Computed properties of Fe6SnPb2Si3 (P3m1)

This crystal was modelled from Fe2GeSi (P-6m2; itself made from FeGe by substitution) by replacing 33.3% of the Ge by Sn in an ordered pattern, then replacing Ge by Pb.

We optimised the atoms and lattice with plane-wave PBEsol in GPAW, keeping the symmetry. We then ran r2SCAN+rVV10 (VASP) on the result. For comparison we relaxed it with the machine-learned potential PET-OMat-S and PBE (VASP).

Computing times, on virtual CPUs of a shared server
Method | k-points | One run
PBEsol (GPAW) | 7×7×4 | 1.8 min on 8 CPUs
PBE (VASP) | 7×7×4 | not given
r2SCAN+rVV10 (VASP) | 7×7×4 | not given
PET-OMat-S | n/a | under 1 s on 1 CPU
One run is the wall time to compute the 12-atom cell from scratch, at fixed geometry with those k-points, plus any analysis of its bands, orbitals and charges, which differs between methods.

The density of states is a broadened average over interpolated bands, and can be 20% or more from the value at the Fermi level itself. The spins were started parallel, and another order may lie lower.

data_Fe6SnPb2Si3
_symmetry_space_group_name_H-M 'P3m1'
_symmetry_Int_Tables_number 156
_cell_length_a 5.163
_cell_length_b 5.163
_cell_length_c 7.849
_cell_angle_alpha 90
_cell_angle_beta 90
_cell_angle_gamma 120
loop_
_atom_site_label
_atom_site_fract_x
_atom_site_fract_y
_atom_site_fract_z
Si1 0.3333 0.6667 0.999
Si2 0.6667 0.3333 0.9991
Si3 0.3333 0.6667 0.5016
Fe1 0.0105 0.5053 0.7654
Fe2 0.0113 0.5056 0.2346
Sn1 0 0 0.7634
Pb1 0 0 0.2365
Pb2 0.6667 0.3333 0.5004

Formation energy (eV/atom): PBEsol gives −0.041, PET-OMat-S gives 0.043, PBE gives 0.031
Spin moment per atom (μB): PBEsol gives 0.58, r2SCAN+rVV10 gives 1.00, PBE gives 0.61
Volume per atom (Å³): PBEsol gives 15.10, PET-OMat-S gives 15.73, PBE gives 15.57
Bulk modulus (GPa): PET-OMat-S gives 109
Density of states within 0.4 eV of E_F (states/eV per atom): PBEsol gives 0.98, r2SCAN+rVV10 gives 0.57, PBE gives 1.00

It has no band gap in PBEsol, and the states at the Fermi level are mainly Fe d.

At 0 K, PET-OMat-S finds no imaginary vibration in a supercell of 48 atoms.